Relaxed structures: V2Sn3Se10

In V2Sn3Se10, every Se atom was replaced by S or Te. Each began in the structure of V2Sn3Se10, and the atoms and the lattice relaxed within its symmetry.

V2Sn3Se10 (C2/m), spin-polarized, relaxed in rVV10:
{"group": "C2/m", "cell": {"a": 13.462, "b": 3.755, "c": 14.801, "beta": 97.08}, "sites": [["Se", "4i", 0.0293, 0.5, 0.1912], ["Se", "4i", 0.0615, 0, 0.6312], ["Se", "4i", 0.147, 0, 0.9729], ["Se", "4i", 0.1491, 0.5, 0.4158], ["Se", "4i", 0.2338, 0.5, 0.7949], ["Sn", "2b", 0, 0.5, 0], ["Sn", "4i", 0.2082, 0.5, 0.6071], ["V", "4i", 0.1004, 0, 0.803]]}

V2Sn3S10 (C2/m), relaxed in r2SCAN+D3(BJ):
{"group": "C2/m", "cell": {"a": 13.203, "b": 3.491, "c": 13.825, "beta": 93.58}, "sites": [["S", "4i", 0.0103, 0.5, 0.1855], ["S", "4i", 0.0721, 0, 0.6351], ["S", "4i", 0.1413, 0, 0.9764], ["S", "4i", 0.1616, 0.5, 0.4168], ["S", "4i", 0.2361, 0.5, 0.7907], ["Sn", "2b", 0, 0.5, 0], ["Sn", "4i", 0.2016, 0.5, 0.602], ["V", "4i", 0.1174, 0, 0.8139]]}

V2Sn3S10 (C2/m), relaxed in rVV10:
{"group": "C2/m", "cell": {"a": 13.149, "b": 3.56, "c": 14.126, "beta": 95.27}, "sites": [["S", "4i", 0.0103, 0.5, 0.1885], ["S", "4i", 0.0699, 0, 0.6341], ["S", "4i", 0.1479, 0, 0.974], ["S", "4i", 0.1585, 0.5, 0.415], ["S", "4i", 0.2377, 0.5, 0.7913], ["Sn", "2b", 0, 0.5, 0], ["Sn", "4i", 0.2006, 0.5, 0.6007], ["V", "4i", 0.1185, 0, 0.8157]]}

V2Sn3Te10 (C2/m), spin-polarized, relaxed in rVV10:
{"group": "C2/m", "cell": {"a": 14.677, "b": 3.977, "c": 16.11, "beta": 101.26}, "sites": [["Sn", "2b", 0, 0.5, 0], ["Sn", "4i", 0.2069, 0.5, 0.605], ["Te", "4i", 0.0289, 0.5, 0.1925], ["Te", "4i", 0.0536, 0, 0.6303], ["Te", "4i", 0.144, 0.5, 0.4102], ["Te", "4i", 0.1505, 0, 0.9745], ["Te", "4i", 0.2353, 0.5, 0.7989], ["V", "4i", 0.1036, 0, 0.8013]]}

V2Sn3S10 (C2/m), held on the lattice of V2Sn3Se10, relaxed in r2SCAN+D3(BJ):
{"group": "C2/m", "cell": {"a": 13.743, "b": 3.665, "c": 14.509, "beta": 93.04}, "sites": [["S", "4i", 0.0018, 0.5, 0.182], ["S", "4i", 0.0805, 0, 0.6385], ["S", "4i", 0.1369, 0, 0.9697], ["S", "4i", 0.1694, 0.5, 0.4208], ["S", "4i", 0.226, 0.5, 0.7864], ["Sn", "2b", 0, 0.5, 0], ["Sn", "4i", 0.2003, 0.5, 0.6002], ["V", "4i", 0.1183, 0, 0.8168]]}

V2Sn3S10 (C2/m), held on the lattice of V2Sn3Se10, relaxed in rVV10:
{"group": "C2/m", "cell": {"a": 13.463, "b": 3.755, "c": 14.802, "beta": 97.06}, "sites": [["S", "4i", 0.0053, 0.5, 0.1885], ["S", "4i", 0.0755, 0, 0.6328], ["S", "4i", 0.1457, 0, 0.9677], ["S", "4i", 0.1646, 0.5, 0.4163], ["S", "4i", 0.2273, 0.5, 0.7889], ["Sn", "2b", 0, 0.5, 0], ["Sn", "4i", 0.1986, 0.5, 0.5981], ["V", "4i", 0.1174, 0, 0.8173]]}
